Relaxed structures: SrMgLaIn

Films of SrMgLaIn with (110) faces were cut to different thicknesses. Each has the bulk's composition, and bare surfaces. The in-plane lattice was held at the bulk's, and all atoms relaxed.

SrMgLaIn (P4mm), relaxed in r2SCAN:
{"group": "P4mm", "cell": {"a": 4.047, "c": 8.106}, "sites": [["In", "1b", 0.5, 0.5, 0.26], ["La", "1a", 0, 0, 0.4859], ["Mg", "1b", 0.5, 0.5, 0.7297], ["Sr", "1a", 0, 0, 0.0024]]}

SrMgLaIn (P4mm), relaxed in PBEsol:
{"group": "P4mm", "cell": {"a": 3.942, "c": 8.154}, "sites": [["In", "1b", 0.5, 0.5, 0.2592], ["La", "1a", 0, 0, 0.4851], ["Mg", "1b", 0.5, 0.5, 0.7306], ["Sr", "1a", 0, 0, 0.003]]}

The (110) surface of SrMgLaIn (P4mm), 5.6 Å film, relaxed in r2SCAN:
8
Lattice="8.1085 0 0 0 5.7227 0 0 0 15.7872" pbc="T T F"
Sr 8.005 2.861 6.197
La 4.313 2.861 6.43
In 5.953 0 6.49
Mg 2.178 0 6.894
Mg 2.178 2.861 8.893
In 5.953 2.861 9.297
La 4.313 0 9.357
Sr 8.005 0 9.591

The (110) surface of SrMgLaIn (P4mm), 5.6 Å film, relaxed in PBEsol:
8
Lattice="8.1539 0 0 0 5.5743 0 0 0 15.7872" pbc="T T F"
Sr 8.096 2.787 6.194
La 4.276 2.787 6.435
In 6.03 0 6.68
Mg 2.161 0 6.899
Mg 2.161 2.787 8.888
In 6.03 2.787 9.107
La 4.276 0 9.352
Sr 8.096 0 9.593

The (110) surface of SrMgLaIn (P4mm), 8.4 Å film, relaxed in r2SCAN:
12
Lattice="8.1085 0 0 0 5.7227 0 0 0 18.5743" pbc="T T F"
Sr 8.082 2.861 6.272
Mg 2.295 0 6.527
In 5.894 0 6.536
La 4.216 2.861 6.695
La 4.024 0 9.287
Sr 8.09 0 9.287
Mg 1.957 2.861 9.287
In 6.305 2.861 9.287
La 4.216 2.861 11.88
Mg 2.295 0 12.047
In 5.894 0 12.038
Sr 8.082 2.861 12.302

The (110) surface of SrMgLaIn (P4mm), 8.4 Å film, relaxed in PBEsol:
12
Lattice="8.1539 0 0 0 5.5743 0 0 0 18.5743" pbc="T T F"
Sr 8.117 2.787 6.333
Mg 2.275 0 6.584
In 5.956 0 6.631
La 4.238 2.787 6.74
Sr 0.002 0 9.287
La 4.057 0 9.287
Mg 2.001 2.787 9.287
In 6.309 2.787 9.287
La 4.238 2.787 11.835
In 5.956 0 11.944
Mg 2.275 0 11.99
Sr 8.117 2.787 12.241

The (110) surface of SrMgLaIn (P4mm), 11.1 Å film, relaxed in r2SCAN:
16
Lattice="8.1085 0 0 0 5.7227 0 0 0 21.3615" pbc="T T F"
Sr 8.047 2.861 6.064
In 5.785 0 6.52
Mg 2.404 0 6.65
La 4.231 2.861 6.682
Mg 1.928 2.861 9.036
Sr 8.084 0 9.168
In 6.278 2.861 9.186
La 4.144 0 9.574
La 4.144 2.861 11.787
In 6.278 0 12.176
Sr 8.084 2.861 12.193
Mg 1.928 0 12.325
La 4.231 0 14.679
Mg 2.404 2.861 14.711
In 5.785 2.861 14.842
Sr 8.047 0 15.298

The (110) surface of SrMgLaIn (P4mm), 11.1 Å film, relaxed in PBEsol:
16
Lattice="8.1539 0 0 0 5.5743 0 0 0 21.3615" pbc="T T F"
Sr 8.1 2.787 6.172
In 5.852 0 6.721
La 4.238 2.787 6.691
Mg 2.377 0 6.793
Mg 1.994 2.787 9.04
In 6.268 2.787 9.157
Sr 8.139 0 9.272
La 4.161 0 9.64
La 4.161 2.787 11.721
Sr 8.139 2.787 12.09
In 6.268 0 12.204
Mg 1.994 0 12.322
Mg 2.377 2.787 14.568
In 5.852 2.787 14.641
La 4.238 0 14.67
Sr 8.1 0 15.189

The (110) surface of SrMgLaIn (P4mm), 13.9 Å film, relaxed in r2SCAN:
20
Lattice="8.1085 0 0 0 5.7227 0 0 0 24.1486" pbc="T T F"
Sr 8.068 2.861 6.153
In 5.777 0 6.441
Mg 2.415 0 6.529
La 4.222 2.861 6.587
Sr 8.06 0 9.075
Mg 2.052 2.861 9.151
In 6.153 2.861 9.217
La 4.118 0 9.442
Mg 1.97 0 12.074
In 6.189 0 12.074
Sr 0.021 2.861 12.074
La 4.229 2.861 12.074
La 4.118 0 14.707
In 6.153 2.861 14.932
Mg 2.052 2.861 14.997
Sr 8.06 0 15.074
Mg 2.415 0 17.619
La 4.222 2.861 17.562
In 5.777 0 17.707
Sr 8.068 2.861 17.995

The (110) surface of SrMgLaIn (P4mm), 13.9 Å film, relaxed in PBEsol:
20
Lattice="8.1539 0 0 0 5.5743 0 0 0 24.1486" pbc="T T F"
Sr 8.104 2.787 6.283
In 5.851 0 6.601
Mg 2.378 0 6.672
La 4.251 2.787 6.698
Sr 8.111 0 9.177
Mg 2.085 2.787 9.208
In 6.171 2.787 9.273
La 4.147 0 9.477
Mg 2.03 0 12.074
In 6.182 0 12.074
Sr 0.011 2.787 12.074
La 4.246 2.787 12.074
La 4.147 0 14.672
Mg 2.085 2.787 14.941
In 6.171 2.787 14.876
Sr 8.111 0 14.971
Mg 2.378 0 17.476
In 5.851 0 17.547
La 4.251 2.787 17.451
Sr 8.104 2.787 17.866
